TiSi3C4 (R3m)

The starting structure is that of SiC (F-43m), with 1/4 of the Si replaced by Ti in one ordered arrangement.

The geometry is from PBEsol (VASP, 520 eV cutoff) under symmetry constraints. Single-point runs followed with r2SCAN+rVV10 (VASP). Values from the machine-learned potential PET-OMAD-S+D3(BJ) follow a separate relaxation.

Computing times, on virtual CPUs of a shared server
Method | k-points | One run
PBEsol (VASP) | 10×10×10 | 1.8 min on 1 CPU
r2SCAN+rVV10 (VASP) | 10×10×10 | 5.4 min on 2 CPUs
PET-OMAD-S+D3(BJ) | n/a | under 1 s on 1 CPU
One run is the wall time to compute the 8-atom cell from scratch, at fixed geometry with those k-points, plus any analysis of its bands, orbitals and charges, which differs between methods.

The formation energy's elemental references include diamond-cubic C.

The crystal is trigonal (R3m). Its primitive cell in extended XYZ format, in Å:
8
Lattice="1.5616 2.7047 0 -1.5616 2.7047 0 0 -1.8032 10.379" pbc="T T T"
C 0 0 0.139
C 0 3.606 2.632
C 0 1.803 5.139
C 0 0 7.641
Si 0 0 5.761
Si 0 3.606 0.725
Si 0 1.803 3.243
Ti 0 3.606 8.452

Ti has 4 C at 1.98 to 2.07 Å; Si has 4 C at 1.88 to 1.91 Å.

Property | Method and value
Band gap (eV) | PBEsol gives 1.14, r2SCAN+rVV10 gives 1.35
Formation energy (eV/atom) | PBEsol gives −0.171, PET-OMAD-S+D3(BJ) gives −0.180
Volume per atom (Å³) | PBEsol gives 10.96, PET-OMAD-S+D3(BJ) gives 10.77
Bulk modulus (GPa) | PBEsol gives 205, PET-OMAD-S+D3(BJ) gives 202
Harmonic-mean hole mass (m_e) | PBEsol gives 0.73
Shear modulus (GPa) | PBEsol gives 86, PET-OMAD-S+D3(BJ) gives 90

In PBEsol the gap is indirect; the valence edge is mainly C p; the conduction edge is mainly Ti d. The tight-binding model GFN1-xTB disagrees on the harmonic-mean hole mass, giving 1.18 m_e.

At 0 K, PBEsol finds no imaginary vibration at the zone centre.